Relaxed structures: SnSi3

A uniaxial stress strained SnSi3 along [110]. Positive strain is tensile. Indices refer to the conventional cell of the ordered crystal (P-4m2). On the cubic axes of the simpler crystal in which Si and Sn aren't told apart, [110] is of the type <100>. The atoms and the rest of the lattice relaxed, so that the only stress is the imposed one.

SnSi3 (P-4m2), +0.75% uniaxial strain along [110], relaxed in PBE (VASP):
{"group": "C222", "cell": {"a": 5.73, "b": 5.786, "c": 5.778}, "sites": [["Si", "2c", 0, 0.5, 0.5], ["Si", "4k", 0.25, 0.25, 0.2753], ["Sn", "2a", 0, 0, 0]]}

SnSi3 (P-4m2), +1.5% uniaxial strain along [110], relaxed in PBE (VASP):
{"group": "C222", "cell": {"a": 5.719, "b": 5.829, "c": 5.766}, "sites": [["Si", "2c", 0, 0.5, 0.5], ["Si", "4k", 0.25, 0.25, 0.2753], ["Sn", "2a", 0, 0, 0]]}

SnSi3 (P-4m2), +2.25% uniaxial strain along [110], relaxed in PBE (VASP):
{"group": "C222", "cell": {"a": 5.707, "b": 5.872, "c": 5.755}, "sites": [["Si", "2c", 0, 0.5, 0.5], ["Si", "4k", 0.25, 0.25, 0.2753], ["Sn", "2a", 0, 0, 0]]}

SnSi3 (P-4m2), +2.25% uniaxial strain along [110], other dimensions held, relaxed in PBE (VASP):
{"group": "C222", "cell": {"a": 5.743, "b": 5.872, "c": 5.79}, "sites": [["Si", "2c", 0, 0.5, 0.5], ["Si", "4k", 0.25, 0.25, 0.2751], ["Sn", "2a", 0, 0, 0]]}
